Relaxed structures: Ca2Ir3Si

One point defect at a time was put into Ca2Ir3Si: Ca vacancy; Ir vacancy. The perfect cell has 24 atoms. Its lattice was held, and the atoms relaxed.

Ca2Ir3Si (R-3m), relaxed in BEEF-vdW (VASP):
{"group": "R-3m", "cell": {"a": 5.554, "c": 11.926}, "sites": [["Ca", "6c", 0, 0, 0.3748], ["Ir", "9d", 0, 0.5, 0.5], ["Si", "3a", 0, 0, 0]]}

Ca2Ir3Si (R-3m), relaxed in r2SCAN+rVV10 (our DFT code):
{"group": "R-3m", "cell": {"a": 5.476, "c": 11.802}, "sites": [["Ca", "6c", 0, 0, 0.3753], ["Ir", "9d", 0, 0.5, 0.5], ["Si", "3a", 0, 0, 0]]}

A neutral Ca vacancy in Ca2Ir3Si (R-3m), 24-atom cell, relaxed in r2SCAN (our DFT code):
{"group": "R3m", "cell": {"a": 10.989, "c": 11.837}, "sites": [["Ca", "3a", 0, 0, 0.413], ["Ca", "9b", 0.0014, 0.5007, 0.624], ["Ca", "9b", 0.0138, 0.5069, 0.368], ["Ir", "9b", 0.0812, 0.1624, 0.1721], ["Ir", "9b", 0.1629, 0.0814, 0.8303], ["Ir", "18c", 0.0779, 0.4094, 0.1634], ["Si", "3a", 0, 0, 0.9993], ["Si", "9b", 0.002, 0.501, 0.9999]]}

A neutral Ca vacancy in Ca2Ir3Si (R-3m), 24-atom cell, relaxed in PBEsol (our DFT code):
{"group": "R3m", "cell": {"a": 10.911, "c": 11.815}, "sites": [["Ca", "3a", 0, 0, 0.4099], ["Ca", "9b", 0.0013, 0.5007, 0.624], ["Ca", "9b", 0.0118, 0.5059, 0.3693], ["Ir", "9b", 0.0813, 0.1627, 0.1718], ["Ir", "9b", 0.1627, 0.0814, 0.8298], ["Ir", "18c", 0.0788, 0.4111, 0.1639], ["Si", "3a", 0, 0, 0.0001], ["Si", "9b", 0.1668, 0.3336, 0.3323]]}

A neutral Ca vacancy in Ca2Ir3Si (R-3m), 24-atom cell, relaxed in BEEF-vdW (VASP):
{"group": "R3m", "cell": {"a": 11.108, "c": 11.926}, "sites": [["Ca", "3a", 0, 0, 0.4122], ["Ca", "9b", 0.0015, 0.5007, 0.6242], ["Ca", "9b", 0.0136, 0.5068, 0.3681], ["Ir", "9b", 0.0813, 0.1625, 0.1721], ["Ir", "9b", 0.163, 0.0815, 0.8305], ["Ir", "18c", 0.078, 0.4096, 0.1633], ["Si", "3a", 0, 0, 0.9994], ["Si", "9b", 0.0015, 0.5007, 0.9997]]}

A neutral Ca vacancy in Ca2Ir3Si (R-3m), 24-atom cell, relaxed in r2SCAN+rVV10 (our DFT code):
{"group": "R3m", "cell": {"a": 10.952, "c": 11.802}, "sites": [["Ca", "3a", 0, 0, 0.4116], ["Ca", "9b", 0.0014, 0.5007, 0.6241], ["Ca", "9b", 0.0122, 0.5061, 0.3688], ["Ir", "9b", 0.0812, 0.1624, 0.172], ["Ir", "9b", 0.1626, 0.0813, 0.8296], ["Ir", "18c", 0.0785, 0.4106, 0.1638], ["Si", "3a", 0, 0, 0.9996], ["Si", "9b", 0.0005, 0.5003, 0.9991]]}

A neutral Ir vacancy in Ca2Ir3Si (R-3m), 24-atom cell, relaxed in r2SCAN (our DFT code):
{"group": "C2/m", "cell": {"a": 10.126, "b": 10.989, "c": 7.471, "beta": 96.92}, "sites": [["Ca", "4i", 0.1187, 0.5, 0.3632], ["Ca", "4i", 0.1226, 0, 0.3816], ["Ca", "8j", 0.124, 0.2507, 0.1234], ["Ir", "2a", 0, 0, 0], ["Ir", "4f", 0.25, 0.25, 0.5], ["Ir", "8j", 0.127, 0.1248, 0.7522], ["Ir", "8j", 0.1344, 0.3779, 0.7472], ["Si", "4h", 0, 0.2476, 0.5], ["Si", "4i", 0.2426, 0, 0.0133]]}

A neutral Ir vacancy in Ca2Ir3Si (R-3m), 24-atom cell, relaxed in PBEsol (our DFT code):
{"group": "C2/m", "cell": {"a": 10.086, "b": 10.911, "c": 7.429, "beta": 96.64}, "sites": [["Ca", "4i", 0.1193, 0.5, 0.3639], ["Ca", "4i", 0.1229, 0, 0.3818], ["Ca", "8j", 0.1237, 0.2508, 0.1232], ["Ir", "2a", 0, 0, 0], ["Ir", "4f", 0.25, 0.25, 0.5], ["Ir", "8j", 0.1269, 0.125, 0.7525], ["Ir", "8j", 0.1341, 0.3777, 0.747], ["Si", "4h", 0, 0.2479, 0.5], ["Si", "4i", 0.2432, 0, 0.0128]]}

A neutral Ir vacancy in Ca2Ir3Si (R-3m), 24-atom cell, relaxed in BEEF-vdW (VASP):
{"group": "C2/m", "cell": {"a": 10.215, "b": 11.108, "c": 7.545, "beta": 97.09}, "sites": [["Ca", "4i", 0.1191, 0.5, 0.3641], ["Ca", "4i", 0.1229, 0, 0.3809], ["Ca", "8j", 0.1247, 0.2498, 0.1241], ["Ir", "2a", 0, 0, 0], ["Ir", "4f", 0.25, 0.25, 0.5], ["Ir", "8j", 0.1268, 0.1248, 0.752], ["Ir", "8j", 0.1334, 0.3778, 0.7482], ["Si", "4h", 0, 0.2475, 0.5], ["Si", "4i", 0.2431, 0, 0.0124]]}

A neutral Ir vacancy in Ca2Ir3Si (R-3m), 24-atom cell, relaxed in r2SCAN+rVV10 (our DFT code):
{"group": "C2/m", "cell": {"a": 10.094, "b": 10.952, "c": 7.447, "beta": 96.9}, "sites": [["Ca", "4i", 0.119, 0.5, 0.3632], ["Ca", "4i", 0.1228, 0, 0.3815], ["Ca", "8j", 0.1237, 0.2509, 0.1232], ["Ir", "2a", 0, 0, 0], ["Ir", "4f", 0.25, 0.25, 0.5], ["Ir", "8j", 0.127, 0.1248, 0.7522], ["Ir", "8j", 0.134, 0.3778, 0.7474], ["Si", "4h", 0, 0.2477, 0.5], ["Si", "4i", 0.2431, 0, 0.0128]]}
